Trigonal PdNiBiSb from first principles

The starting structure is that of BiPd (P6_3/mmc), with 1/2 of the Bi replaced by Sb and 1/2 of the Pd replaced by Ni in one ordered arrangement.

Method
VASP relaxed the cell in PBE, with PBE PAW potentials (Ni, Pd, Sb, Bi_d), a 450 eV cutoff, Gaussian smearing of 0.1 eV. A copy was also relaxed with the machine-learned potential PET-OMat-S.

Computing times, on virtual CPUs of a shared server
Method | k-points | One run
PBE (VASP) | 11×11×7 | 1.9 min on 1 CPU
PET-OMat-S | n/a | under 1 s on 1 CPU
One run is the wall time to compute the 4-atom cell from scratch, at fixed geometry with those k-points, plus any analysis of its bands, orbitals and charges, which differs between methods.

The density of states is a broadened average over interpolated bands, and can be 20% or more from the value at the Fermi level itself. The properties listed below are for a state with no moment on Ni. The Fermi velocity is from interpolated bands, which at times puts it 10 to 20% too low.

Structure
The crystal is trigonal, P3m1 (No. 156), with a = 4.133 Å, c = 5.537 Å. Its sites are Ni 1a (0, 0, 0.510); Pd 1a (0, 0, 0.992); Sb 1c (2/3, 1/3, 0.727); Bi 1b (1/3, 2/3, 0.271).

Properties
Property | PBE | PET-OMat-S
Formation energy (eV/atom) | −0.243 | −0.237
Volume per atom (Å³) | 20.48 | 20.37
Bulk modulus (GPa) | n/a | 90
Density of states at E_F (states/eV per atom) | 0.59 | n/a
Mean Fermi velocity (10⁵ m/s) | 6.2 | n/a

It has no band gap in PBE, and the states at the Fermi level are mainly Ni d and Pd d.

Stability
At 0 K, PET-OMat-S finds no imaginary vibration in a supercell of 32 atoms.